Relaxed structures: Li3Zn2SbO6

Films of Li3Zn2SbO6 with (010) faces were cut to different thicknesses. Each has the bulk's composition, and bare surfaces. Indices refer to the conventional cell of the ordered crystal (C2/m). The in-plane lattice was held at the bulk's, and all atoms relaxed.

Li3Zn2SbO6 (C2/m), relaxed in LDA (Quantum ESPRESSO):
{"group": "C2/m", "cell": {"a": 5.189, "b": 8.947, "c": 5.091, "beta": 110.2}, "sites": [["Li", "2d", 0, 0.5, 0.5], ["Li", "4h", 0, 0.1734, 0.5], ["O", "4i", 0.239, 0, 0.7671], ["O", "8j", 0.2377, 0.1591, 0.2395], ["Sb", "2a", 0, 0, 0], ["Zn", "4g", 0, 0.3337, 0]]}

The (010) surface of Li3Zn2SbO6 (C2/m), 4.5 Å film, relaxed in LDA (Quantum ESPRESSO):
12
Lattice="5.0924 0.0019 0 -1.795 4.8697 0 0 0 16.1105" pbc="T T F"
Zn 0 0 6.683
O 3.573 1.149 6.664
Li 1.649 2.436 6.704
O -0.276 3.722 6.664
Li 2.546 0.001 8.055
O 0.822 1.381 8.055
Sb -0.898 2.435 8.055
O 2.475 3.491 8.055
Zn 0 0 9.428
O 3.573 1.149 9.447
Li 1.649 2.436 9.407
O -0.276 3.722 9.447

The (010) surface of Li3Zn2SbO6 (C2/m), 9.0 Å film, relaxed in LDA (Quantum ESPRESSO):
24
Lattice="5.0924 0.0019 0 -1.795 4.8697 0 0 0 20.5876" pbc="T T F"
Zn 0 0 6.709
O 3.53 1.147 6.669
O -0.233 3.725 6.669
Li 1.649 2.436 6.767
Li 2.546 0.001 7.991
Sb -0.898 2.435 8.007
O 0.775 1.333 8.054
O 2.523 3.539 8.054
O 3.439 1.268 9.473
O -0.142 3.604 9.473
Zn 0 0 9.574
Li 1.649 2.436 9.649
Li 2.546 0.001 10.939
Zn -0.898 2.435 11.013
O 0.756 1.169 11.114
O 2.542 3.703 11.114
O 3.42 1.104 12.534
O -0.123 3.768 12.534
Sb 0 0 12.581
Li 1.649 2.436 12.597
Li 2.546 0.001 13.821
O 0.665 1.29 13.919
Zn -0.898 2.435 13.879
O 2.633 3.582 13.919

The (010) surface of Li3Zn2SbO6 (C2/m), 13.4 Å film, relaxed in LDA (Quantum ESPRESSO):
36
Lattice="5.0924 0.0019 0 -1.795 4.8697 0 0 0 25.0646" pbc="T T F"
Zn 0 0 6.707
O 3.531 1.147 6.67
O -0.234 3.725 6.67
Li 1.649 2.436 6.765
Li 2.546 0.001 7.994
Sb -0.898 2.435 8.009
O 0.777 1.334 8.052
O 2.52 3.538 8.052
O 3.45 1.269 9.477
O -0.153 3.603 9.477
Zn 0 0 9.562
Li 1.649 2.436 9.639
Li 2.546 0.001 10.971
Zn -0.898 2.435 11.033
O 0.804 1.157 11.11
O 2.493 3.714 11.11
Sb 0 0 12.532
O 3.486 1.169 12.532
Li 1.649 2.436 12.532
O -0.188 3.702 12.532
O 0.804 1.157 13.954
Zn -0.898 2.435 14.032
O 2.493 3.714 13.954
Li 2.546 0.001 14.094
Li 1.649 2.436 15.425
Zn 0 0 15.503
O 3.45 1.269 15.588
O -0.153 3.603 15.588
O 0.777 1.334 17.013
O 2.52 3.538 17.013
Li 2.546 0.001 17.07
Sb -0.898 2.435 17.055
Li 1.649 2.436 18.3
Zn 0 0 18.357
O 3.531 1.147 18.394
O -0.234 3.725 18.394
